Relaxed structures: Y4Sc3InN8

One point defect at a time was put into Y4Sc3InN8: N vacancy (site 1 of 8); N vacancy (site 5 of 8); Cu interstitial. The perfect cell has 48 atoms. Its lattice was held, and the atoms relaxed.

A neutral N vacancy (site 1 of 8) in Y4Sc3InN8 (R3m), 48-atom cell, relaxed in r2SCAN:
47
Lattice="5.0213 -2.899 0 5.0213 2.899 0 -1.6738 0.9663 21.6915" pbc="T T T"
Y 3.403 -0.032 0.007
Y 6.695 0.062 0.006
Y 4.967 2.868 0.006
N 5.021 0.97 1.434
N 8.366 0.965 1.434
In 1.674 -0.965 2.808
In 5.023 -0.968 2.807
In 3.347 1.932 2.808
N 3.358 -0.006 4.114
N 6.695 0.012 4.115
N 5.011 2.893 4.115
Sc 3.347 -1.932 5.379
Sc 1.673 0.967 5.391
Sc 5.02 0.967 5.379
N 1.675 -0.962 6.617
N 5.027 -0.969 6.616
N 3.344 1.93 6.617
Y 0 0 8.092
Y 3.348 0 8.092
Y 6.694 0 8.092
N 1.674 0.966 9.487
N 5.023 0.967 9.485
N 8.369 0.965 9.485
Sc 1.674 -0.966 10.785
Sc 5.021 -0.966 10.785
Sc 3.347 1.932 10.785
N 3.346 0.001 12.041
N 6.699 0.001 12.043
N 5.023 2.896 12.043
Y 3.348 -1.931 13.473
Y 1.674 0.966 13.474
Y 5.02 0.966 13.473
N 5.024 -0.968 14.921
N 3.348 1.933 14.923
N 6.695 1.932 14.923
Y -0.001 0.004 16.325
Y 3.35 -0.001 16.324
Y 6.691 -0.001 16.325
N 1.678 0.964 17.811
N 5.023 0.974 17.811
N 8.363 0.961 17.811
Sc 1.673 -0.965 18.998
Sc 5.02 -0.966 19.032
Sc 3.347 1.933 18.998
N 0 0.001 20.374
N 3.347 0 20.375
N 6.695 -0.001 20.374

A neutral N vacancy (site 1 of 8) in Y4Sc3InN8 (R3m), 48-atom cell, relaxed in PBEsol:
47
Lattice="4.9888 -2.8803 0 4.9888 2.8803 0 -1.6629 0.9601 21.5255" pbc="T T T"
Y 3.379 -0.031 0.005
Y 6.652 0.059 0.003
Y 4.938 2.85 0.003
N 4.988 0.964 1.411
N 8.311 0.958 1.411
In 1.663 -0.952 2.784
In 4.998 -0.965 2.782
In 3.319 1.915 2.784
N 3.338 -0.007 4.094
N 6.652 0.013 4.095
N 4.978 2.874 4.095
Sc 3.325 -1.919 5.338
Sc 4.987 0.96 5.338
Sc 1.661 0.961 5.355
N 1.664 -0.955 6.569
N 4.995 -0.964 6.568
N 3.322 1.916 6.569
Y -0.001 0.001 8.032
Y 3.326 0 8.032
Y 6.651 0.001 8.032
N 1.664 0.96 9.419
N 4.991 0.961 9.417
N 8.315 0.958 9.417
Sc 1.662 -0.959 10.703
Sc 4.987 -0.959 10.702
Sc 3.324 1.92 10.703
N 3.325 0 11.947
N 6.656 0 11.95
N 4.991 2.877 11.95
Y 3.325 -1.918 13.369
Y 1.663 0.96 13.369
Y 4.987 0.96 13.369
N 4.992 -0.962 14.808
N 3.326 1.921 14.809
N 6.651 1.92 14.809
Y -0.001 0.004 16.198
Y 3.328 -0.002 16.197
Y 6.648 -0.001 16.198
N 1.666 0.958 17.676
N 4.99 0.967 17.676
N 8.309 0.955 17.676
Sc 1.663 -0.96 18.851
Sc 4.988 -0.96 18.883
Sc 3.326 1.92 18.851
N 0 0 20.214
N 3.324 0.001 20.215
N 6.652 0 20.214

A neutral N vacancy (site 5 of 8) in Y4Sc3InN8 (R3m), 48-atom cell, relaxed in r2SCAN:
47
Lattice="5.0213 -2.899 0 5.0213 2.899 0 -1.6738 0.9663 21.6915" pbc="T T T"
Y 0 0 0.065
Y 3.348 0 0.065
Y 6.696 0 0.065
N 3.347 -1.932 1.459
N 1.672 0.966 1.458
N 5.021 0.967 1.458
In 1.676 -0.968 2.773
In 5.022 -0.965 2.773
In 3.346 1.931 2.773
N 0.004 -0.002 4.138
N 3.351 -0.002 4.136
N 6.698 -0.002 4.136
Sc 3.35 -1.934 5.33
Sc 1.664 0.965 5.33
Sc 5.017 0.976 5.33
N 1.675 -0.967 6.636
N 5.026 -0.971 6.636
N 3.354 1.931 6.636
Y 3.346 0 8.003
Y 6.694 0.001 8.003
Y -0.001 0 8.072
N 3.344 -1.931 9.514
N 1.681 0.968 9.514
N 5.023 0.959 9.514
Sc 1.788 -1.032 10.713
Sc 5.022 -0.836 10.714
Sc 3.235 1.867 10.714
N 3.35 0 12.041
N 6.696 -0.002 12.041
Y 3.296 -1.903 13.534
Y 5.02 0.912 13.531
Y 1.721 0.994 13.531
N 1.68 -0.97 14.898
N 5.021 -0.956 14.896
N 3.338 1.928 14.896
Y 0 0 16.365
Y 3.346 0 16.388
Y 6.695 0.001 16.388
N 3.348 -1.933 17.782
N 1.671 0.969 17.781
N 5.018 0.968 17.781
Sc 1.672 -0.965 19.061
Sc 5.022 -0.969 19.061
Sc 3.35 1.934 19.061
N -0.001 0.001 20.338
N 3.346 0.002 20.338
N 6.693 0.001 20.338

A neutral N vacancy (site 5 of 8) in Y4Sc3InN8 (R3m), 48-atom cell, relaxed in PBEsol:
47
Lattice="4.9888 -2.8803 0 4.9888 2.8803 0 -1.6629 0.9601 21.5255" pbc="T T T"
Y 0 0 0.06
Y 3.327 -0.001 0.059
Y 6.653 0 0.059
N 3.325 -1.92 1.44
N 1.662 0.96 1.439
N 4.988 0.961 1.439
In 1.665 -0.961 2.75
In 4.989 -0.959 2.75
In 3.325 1.919 2.75
N 0.003 -0.002 4.119
N 3.329 -0.001 4.117
N 6.655 -0.002 4.117
Sc 3.328 -1.921 5.291
Sc 1.654 0.959 5.291
Sc 4.985 0.969 5.291
N 1.664 -0.961 6.587
N 4.993 -0.965 6.588
N 3.332 1.919 6.588
Y 3.324 0.001 7.943
Y 6.65 0.001 7.943
Y -0.001 0.001 8.008
N 3.323 -1.918 9.449
N 1.669 0.961 9.448
N 4.991 0.954 9.448
Sc 1.778 -1.027 10.629
Sc 4.988 -0.827 10.631
Sc 3.211 1.854 10.631
N 3.329 0 11.949
N 6.653 -0.003 11.949
Y 3.272 -1.889 13.431
Y 4.988 0.902 13.429
Y 1.713 0.99 13.429
N 1.673 -0.966 14.782
N 4.989 -0.946 14.779
N 3.314 1.913 14.779
Y 0 0 16.241
Y 3.325 0 16.262
Y 6.652 0.001 16.262
N 3.327 -1.921 17.646
N 1.66 0.962 17.645
N 4.986 0.962 17.645
Sc 1.662 -0.959 18.912
Sc 4.989 -0.963 18.912
Sc 3.329 1.921 18.912
N -0.001 0.001 20.179
N 3.325 0.001 20.178
N 6.65 0 20.178

A neutral Cu interstitial in Y4Sc3InN8 (R3m), 48-atom cell, relaxed in r2SCAN:
49
Lattice="5.0213 -2.899 0 5.0213 2.899 0 -1.6738 0.9663 21.6915" pbc="T T T"
Y 3.348 -0.04 0.064
Y 6.696 -0.041 0.062
Y 5.023 2.859 0.062
N 1.672 0.928 1.446
N 5.02 0.928 1.446
N 8.367 0.928 1.446
In 5.02 -1.005 2.745
In 3.349 1.894 2.746
In 6.695 1.891 2.746
N 3.349 -0.04 4.098
N 6.699 -0.043 4.099
N 5.026 2.858 4.099
Sc 1.669 0.93 5.259
Sc 5.017 0.929 5.286
Sc 8.365 0.929 5.286
N 5.021 -1.005 6.572
N 3.356 1.893 6.574
N 6.7 1.886 6.574
Y 3.316 -0.021 7.948
Y 6.694 -0.075 7.953
Y 5.052 2.878 7.953
N 1.676 0.926 9.279
N 5.024 0.926 9.468
N 8.371 0.924 9.468
Sc 4.724 -0.834 10.695
Sc 6.697 1.55 10.698
Sc 3.645 2.063 10.698
Cu 1.671 0.928 11.216
N 6.696 -0.068 12.061
N 3.321 -0.024 12.056
N 5.046 2.873 12.061
Y 5.021 0.927 13.539
Y 8.369 0.927 13.539
Y 1.674 0.927 13.712
N 5.007 -0.998 14.954
N 3.36 1.903 14.953
N 6.693 1.877 14.953
Y 3.355 -0.044 16.425
Y 6.695 -0.031 16.425
Y 5.014 2.856 16.425
N 1.672 0.928 17.816
N 5.019 0.929 17.813
N 8.366 0.928 17.813
Sc 5.025 -1.008 19.083
Sc 3.346 1.891 19.083
Sc 6.696 1.896 19.083
N 3.346 -0.038 20.349
N 6.693 -0.038 20.348
N 5.019 2.861 20.348

A neutral Cu interstitial in Y4Sc3InN8 (R3m), 48-atom cell, relaxed in PBEsol:
49
Lattice="4.9888 -2.8803 0 4.9888 2.8803 0 -1.6629 0.9601 21.5255" pbc="T T T"
Y 3.327 -0.04 0.061
Y 6.653 -0.04 0.059
Y 4.99 2.841 0.059
N 1.661 0.922 1.425
N 4.987 0.922 1.426
N 8.313 0.922 1.426
In 4.987 -0.998 2.723
In 3.327 1.882 2.723
In 6.652 1.879 2.723
N 3.327 -0.04 4.077
N 6.655 -0.042 4.077
N 4.993 2.84 4.077
Sc 1.657 0.924 5.219
Sc 4.984 0.924 5.245
Sc 8.31 0.923 5.245
N 4.988 -0.999 6.52
N 3.334 1.881 6.522
N 6.656 1.874 6.522
Y 6.65 -0.073 7.89
Y 3.295 -0.021 7.886
Y 5.017 2.859 7.89
N 1.663 0.921 9.209
N 4.991 0.92 9.39
N 8.316 0.92 9.39
Sc 4.691 -0.827 10.611
Sc 6.653 1.536 10.614
Sc 3.625 2.053 10.614
Cu 1.662 0.921 11.133
N 6.652 -0.075 11.971
N 3.295 -0.021 11.968
N 5.02 2.859 11.971
Y 4.989 0.921 13.436
Y 8.315 0.921 13.436
Y 1.663 0.921 13.612
N 4.973 -0.99 14.844
N 3.34 1.89 14.843
N 6.651 1.864 14.843
Y 3.334 -0.044 16.301
Y 6.652 -0.03 16.301
Y 4.981 2.836 16.301
N 1.661 0.922 17.682
N 4.987 0.922 17.68
N 8.313 0.922 17.68
Sc 4.993 -1.001 18.936
Sc 3.325 1.879 18.936
Sc 6.653 1.883 18.936
N 3.324 -0.038 20.19
N 6.65 -0.038 20.19
N 4.987 2.842 20.19
